Relaxed structures: TaRh3

In TaRh3, one Rh atom in 24 was replaced by Mo or Sb. All runs used one cell of 32 atoms, in which the atoms and the lattice relaxed.

Mo substituting for Rh in TaRh3 (Pm-3m), 1 in 24, relaxed in r2SCAN:
{"group": "P4/mmm", "cell": {"a": 7.756, "c": 7.717}, "sites": [["Mo", "1a", 0, 0, 0], ["Rh", "1b", 0, 0, 0.5], ["Rh", "1c", 0.5, 0.5, 0], ["Rh", "1d", 0.5, 0.5, 0.5], ["Rh", "2e", 0, 0.5, 0.5], ["Rh", "2f", 0, 0.5, 0], ["Rh", "8s", 0, 0.251, 0.247], ["Rh", "8t", 0.2498, 0.5, 0.2516], ["Ta", "4j", 0.2542, 0.2542, 0], ["Ta", "4k", 0.2496, 0.2496, 0.5]]}

Mo substituting for Rh in TaRh3 (Pm-3m), 1 in 24, relaxed in PBEsol:
{"group": "P4/mmm", "cell": {"a": 7.72, "c": 7.68}, "sites": [["Mo", "1a", 0, 0, 0], ["Rh", "1b", 0, 0, 0.5], ["Rh", "1c", 0.5, 0.5, 0], ["Rh", "1d", 0.5, 0.5, 0.5], ["Rh", "2e", 0, 0.5, 0.5], ["Rh", "2f", 0, 0.5, 0], ["Rh", "8s", 0, 0.251, 0.2471], ["Rh", "8t", 0.2499, 0.5, 0.2516], ["Ta", "4j", 0.254, 0.254, 0], ["Ta", "4k", 0.2497, 0.2497, 0.5]]}

Mo substituting for Rh in TaRh3 (Pm-3m), 1 in 24, relaxed in r2SCAN+SOC:
{"group": "P4/mmm", "cell": {"a": 7.758, "c": 7.719}, "sites": [["Mo", "1a", 0, 0, 0], ["Rh", "1b", 0, 0, 0.5], ["Rh", "1c", 0.5, 0.5, 0], ["Rh", "1d", 0.5, 0.5, 0.5], ["Rh", "2e", 0, 0.5, 0.5], ["Rh", "2f", 0, 0.5, 0], ["Rh", "8s", 0, 0.2509, 0.2471], ["Rh", "8t", 0.2498, 0.5, 0.2516], ["Ta", "4j", 0.2542, 0.2542, 0], ["Ta", "4k", 0.2496, 0.2496, 0.5]]}

Sb substituting for Rh in TaRh3 (Pm-3m), 1 in 24, relaxed in r2SCAN:
{"group": "P4/mmm", "cell": {"a": 7.811, "c": 7.674}, "sites": [["Rh", "1b", 0, 0, 0.5], ["Rh", "1c", 0.5, 0.5, 0], ["Rh", "1d", 0.5, 0.5, 0.5], ["Rh", "2e", 0, 0.5, 0.5], ["Rh", "2f", 0, 0.5, 0], ["Rh", "8s", 0, 0.2523, 0.249], ["Rh", "8t", 0.2498, 0.5, 0.2514], ["Sb", "1a", 0, 0, 0], ["Ta", "4j", 0.2634, 0.2634, 0], ["Ta", "4k", 0.2488, 0.2488, 0.5]]}

Sb substituting for Rh in TaRh3 (Pm-3m), 1 in 24, relaxed in PBEsol:
{"group": "P4/mmm", "cell": {"a": 7.772, "c": 7.645}, "sites": [["Rh", "1b", 0, 0, 0.5], ["Rh", "1c", 0.5, 0.5, 0], ["Rh", "1d", 0.5, 0.5, 0.5], ["Rh", "2e", 0, 0.5, 0.5], ["Rh", "2f", 0, 0.5, 0], ["Rh", "8s", 0, 0.2525, 0.2492], ["Rh", "8t", 0.2498, 0.5, 0.2514], ["Sb", "1a", 0, 0, 0], ["Ta", "4j", 0.2629, 0.2629, 0], ["Ta", "4k", 0.2489, 0.2489, 0.5]]}

Sb substituting for Rh in TaRh3 (Pm-3m), 1 in 24, relaxed in r2SCAN+SOC:
{"group": "P4/mmm", "cell": {"a": 7.814, "c": 7.676}, "sites": [["Rh", "1b", 0, 0, 0.5], ["Rh", "1c", 0.5, 0.5, 0], ["Rh", "1d", 0.5, 0.5, 0.5], ["Rh", "2e", 0, 0.5, 0.5], ["Rh", "2f", 0, 0.5, 0], ["Rh", "8s", 0, 0.2522, 0.249], ["Rh", "8t", 0.2498, 0.5, 0.2514], ["Sb", "1a", 0, 0, 0], ["Ta", "4j", 0.2634, 0.2634, 0], ["Ta", "4k", 0.2489, 0.2489, 0.5]]}
